Relaxed structures: Cd2Zn2SSe3

In Cd2Zn2SSe3, one Se atom in 12 (site 2 of 2) was replaced by P, Te or Bi. All runs used one cell of 32 atoms, in which the atoms and the lattice relaxed.

Cd2Zn2SSe3 (Amm2), relaxed in SG4 (VASP):
{"group": "Amm2", "cell": {"a": 4.06, "b": 8.183, "c": 11.707}, "sites": [["Cd", "4d", 0, 0.2424, 0.2536], ["S", "2a", 0, 0, 0.3881], ["Se", "2a", 0, 0, 0.8854], ["Se", "4e", 0.5, 0.2488, 0.6126], ["Zn", "2b", 0.5, 0, 0.0007], ["Zn", "2b", 0.5, 0, 0.4936]]}

P substituting for Se (site 2 of 2) in Cd2Zn2SSe3 (Amm2), 1 in 12, relaxed in r2SCAN (our DFT code):
32
Lattice="0 8.2029 -0.0071 8.0927 -4.0964 -5.9178 -8.0927 4.1066 -5.9249" pbc="T T T"
Cd 4.056 -1.981 -8.83
Cd -0.02 1.993 -8.838
Cd 4.066 1.993 -8.838
Cd -4.076 6.221 -8.848
Cd -0.009 6.222 -8.837
S 0 0.013 -7.253
S 4.046 0.013 -7.253
Se -4.041 4.102 -7.287
Se 0.01 4.105 -7.285
Se 4.036 4.105 -7.285
S -4.047 8.216 -7.258
Zn 6.064 0.007 -6.001
Zn -6.069 8.211 -5.999
Zn -2.018 8.21 -6.008
Zn 2.023 -0.103 -5.92
Zn -6.069 4.107 -5.918
Zn -2.012 4.107 -5.914
Zn 6.058 4.107 -5.914
Zn 2.023 4.197 -5.847
Se 6.026 -2.035 -4.579
Se -2.015 2.047 -4.59
Se 2.023 2.048 -4.624
Se 6.061 2.047 -4.59
Se -6.069 6.166 -4.589
Se -1.979 6.168 -4.586
P 2.023 6.163 -4.634
Se -6.069 10.253 -4.593
Cd 0.152 6.089 -2.963
Cd 3.895 6.089 -2.963
Cd 0.029 2.114 -2.923
Se -0.006 8.198 -1.37
S 0.001 4.11 -1.333

P substituting for Se (site 2 of 2) in Cd2Zn2SSe3 (Amm2), 1 in 12, relaxed in PBEsol (our DFT code):
32
Lattice="0 8.1431 -0.0072 8.0401 -4.0664 -5.8676 -8.0401 4.0767 -5.8748" pbc="T T T"
Cd 4.03 -1.965 -8.754
Cd -0.017 1.978 -8.764
Cd 4.037 1.978 -8.764
Cd -4.05 6.177 -8.77
Cd -0.01 6.178 -8.761
S 0.002 0.013 -7.193
S 4.018 0.013 -7.193
Se -4.013 4.069 -7.23
Se 0.012 4.076 -7.224
Se 4.008 4.076 -7.224
S -4.02 8.159 -7.201
Zn 6.026 0.006 -5.953
Zn -2.006 8.149 -5.961
Zn -6.03 8.152 -5.955
Zn 2.01 -0.104 -5.873
Zn -6.03 4.077 -5.87
Zn -2 4.079 -5.861
Zn 6.02 4.079 -5.861
Zn 2.01 4.165 -5.796
Se 2.01 2.03 -4.584
Se -6.03 6.123 -4.55
P 2.01 6.119 -4.586
Se -6.03 10.177 -4.55
Se 5.991 -2.017 -4.536
Se -2.001 2.031 -4.547
Se 6.021 2.031 -4.547
Se -1.971 6.126 -4.543
Cd 0.03 2.1 -2.895
Cd 0.148 6.043 -2.944
Cd 3.872 6.043 -2.944
Se -0.007 8.136 -1.363
S 0 4.082 -1.327

Te substituting for Se (site 2 of 2) in Cd2Zn2SSe3 (Amm2), 1 in 12, relaxed in r2SCAN (our DFT code):
32
Lattice="0 8.2778 -0.0012 8.2052 -4.1381 -5.9193 -8.2052 4.1397 -5.9204" pbc="T T T"
Cd -0.008 2.01 -8.884
Cd -0.002 6.27 -8.85
Cd 4.105 -2.008 -8.849
Cd -4.101 6.27 -8.843
Cd -4.009 10.287 -8.727
S -0.011 0.019 -7.286
S 4.114 0.019 -7.286
Se -0.014 4.123 -7.318
Se 4.116 4.123 -7.318
Se -4.085 4.17 -7.243
S -4.085 8.25 -7.211
Zn 2.051 0.081 -6.066
Zn 6.131 -0.003 -5.979
Zn 2.051 4.051 -5.993
Zn -6.154 8.277 -5.982
Zn -2.028 8.275 -5.98
Zn -6.154 4.138 -5.913
Zn -2.026 4.146 -5.903
Zn 6.129 4.146 -5.903
Se 6.141 -2.059 -4.589
Se -2.043 2.065 -4.59
Se 2.051 2.058 -4.59
Se 6.145 2.065 -4.59
Se -6.154 6.215 -4.598
Se -2.038 6.218 -4.59
Te 2.051 6.216 -4.556
Se -6.154 10.341 -4.593
Cd -4.095 6.149 -2.964
Cd -0.001 2.131 -2.922
Cd -0.093 6.147 -2.807
Se -0.018 0.03 -1.322
S -0.018 4.11 -1.291

Te substituting for Se (site 2 of 2) in Cd2Zn2SSe3 (Amm2), 1 in 12, relaxed in PBEsol (our DFT code):
32
Lattice="0 8.2224 -0.0015 8.1486 -4.1101 -5.8686 -8.1486 4.1123 -5.8701" pbc="T T T"
Cd 4.075 -1.993 -8.771
Cd -0.009 1.996 -8.808
Cd -4.071 6.23 -8.766
Cd -0.001 6.23 -8.773
Cd -3.985 10.216 -8.652
Se -0.013 4.096 -7.258
Se 4.088 4.096 -7.258
S -0.011 0.02 -7.228
S 4.085 0.02 -7.228
Se -4.056 4.142 -7.183
S -4.056 8.194 -7.153
Zn 2.037 0.082 -6.019
Zn 6.087 -0.001 -5.931
Zn 2.037 4.023 -5.941
Zn -6.111 4.11 -5.861
Zn -2.011 4.118 -5.85
Zn 6.086 4.118 -5.85
Zn -6.111 8.222 -5.935
Zn -2.013 8.221 -5.933
Se -6.111 6.175 -4.556
Se -6.111 10.271 -4.551
Se 6.095 -2.044 -4.547
Se 2.037 2.043 -4.545
Se -2.03 2.05 -4.548
Se 6.105 2.05 -4.548
Se -2.021 6.179 -4.548
Te 2.037 6.176 -4.519
Cd -0.003 2.117 -2.895
Cd -4.065 6.107 -2.94
Cd -0.089 6.104 -2.782
Se -0.018 0.029 -1.313
S -0.018 4.082 -1.283

Te substituting for Se (site 2 of 2) in Cd2Zn2SSe3 (Amm2), 1 in 12, relaxed in SG4 (VASP):
32
Lattice="0 8.23 -0.0017 8.1514 -4.1138 -5.8751 -8.1514 4.1162 -5.8768" pbc="T T T"
Cd 4.075 -1.994 -8.779
Cd -0.011 1.997 -8.819
Cd -4.071 6.237 -8.776
Cd 0 6.236 -8.781
Cd -3.988 10.225 -8.659
Se -0.014 4.099 -7.264
Se 4.089 4.099 -7.264
S -0.011 0.02 -7.232
S 4.086 0.02 -7.232
Se -4.058 4.148 -7.189
S -4.058 8.201 -7.157
Zn 2.038 0.083 -6.026
Zn 6.088 -0.001 -5.94
Zn 2.038 4.026 -5.948
Zn -6.114 4.115 -5.868
Zn -2.012 4.122 -5.856
Zn 6.088 4.122 -5.856
Zn -6.114 8.23 -5.944
Zn -2.012 8.229 -5.941
Se 6.094 -2.044 -4.555
Se 2.038 2.044 -4.552
Se -2.033 2.051 -4.557
Se 6.108 2.051 -4.557
Se -6.114 6.182 -4.565
Se -2.019 6.186 -4.557
Se -6.114 10.28 -4.561
Te 2.038 6.182 -4.527
Cd -0.004 2.121 -2.899
Cd -4.065 6.11 -2.944
Cd -0.088 6.109 -2.782
Se -0.018 0.031 -1.312
S -0.018 4.084 -1.28

Bi substituting for Se (site 2 of 2) in Cd2Zn2SSe3 (Amm2), 1 in 12, spin-polarized, relaxed in r2SCAN (our DFT code):
32
Lattice="0 8.3382 -0.005 8.0883 -4.1655 -5.9777 -8.0883 4.1727 -5.9827" pbc="T T T"
Cd -0.119 2.027 -9.04
Cd 4.051 -2.019 -8.937
Cd -4.053 6.322 -8.938
Cd -0.007 6.319 -8.942
Cd -4.109 10.365 -8.648
Se -0.026 4.13 -7.467
Se 4.07 4.13 -7.467
S -0.031 0.051 -7.43
S 4.075 0.051 -7.43
Se -4.017 4.254 -7.273
S -4.021 8.264 -7.239
Zn 2.022 0.138 -6.184
Zn 2.022 4.03 -6.106
Zn 5.998 -0.003 -6.031
Zn -1.945 4.182 -5.953
Zn 5.99 4.182 -5.953
Zn -6.066 8.308 -5.992
Zn -1.954 8.336 -6.036
Zn -6.066 4.196 -5.927
Se -2.003 2.084 -4.656
Se 2.022 2.075 -4.664
Se 6.047 2.084 -4.656
Bi 2.022 6.266 -4.745
Se -6.066 10.42 -4.658
Se 5.855 -2.073 -4.628
Se -6.066 6.26 -4.601
Se -1.811 6.265 -4.633
Cd -3.925 6.193 -3.062
Cd 0.009 2.15 -2.955
Cd 0.065 6.192 -2.666
Se -0.027 0.081 -1.291
S -0.023 4.092 -1.256

Bi substituting for Se (site 2 of 2) in Cd2Zn2SSe3 (Amm2), 1 in 12, spin-polarized, relaxed in PBEsol (our DFT code):
32
Lattice="0 8.282 -0.0079 8.0134 -4.1353 -5.9326 -8.0134 4.1467 -5.9405" pbc="T T T"
Cd -0.133 2.018 -8.984
Cd 4.011 -1.999 -8.866
Cd -4.012 6.283 -8.868
Cd -0.005 6.283 -8.874
Cd -4.099 10.294 -8.582
S -0.029 0.059 -7.385
S 4.036 0.059 -7.385
Se -0.025 4.104 -7.42
Se 4.031 4.104 -7.42
Se -3.977 4.227 -7.223
S -3.983 8.209 -7.19
Zn 2.003 0.147 -6.15
Zn 2.003 3.987 -6.062
Zn 5.939 0.003 -5.989
Zn -6.01 8.253 -5.95
Zn -1.933 8.285 -5.997
Zn -6.01 4.172 -5.881
Zn -1.924 4.156 -5.906
Zn 5.93 4.156 -5.906
Bi 2.003 6.224 -4.728
Se 5.772 -2.053 -4.595
Se -1.987 2.072 -4.618
Se 2.003 2.055 -4.619
Se 5.993 2.072 -4.618
Se -6.01 6.222 -4.564
Se -1.766 6.229 -4.602
Se -6.01 10.351 -4.625
Cd -3.874 6.153 -3.051
Cd 0.005 2.136 -2.927
Cd 0.092 6.147 -2.642
Se -0.029 0.081 -1.282
S -0.024 4.062 -1.249
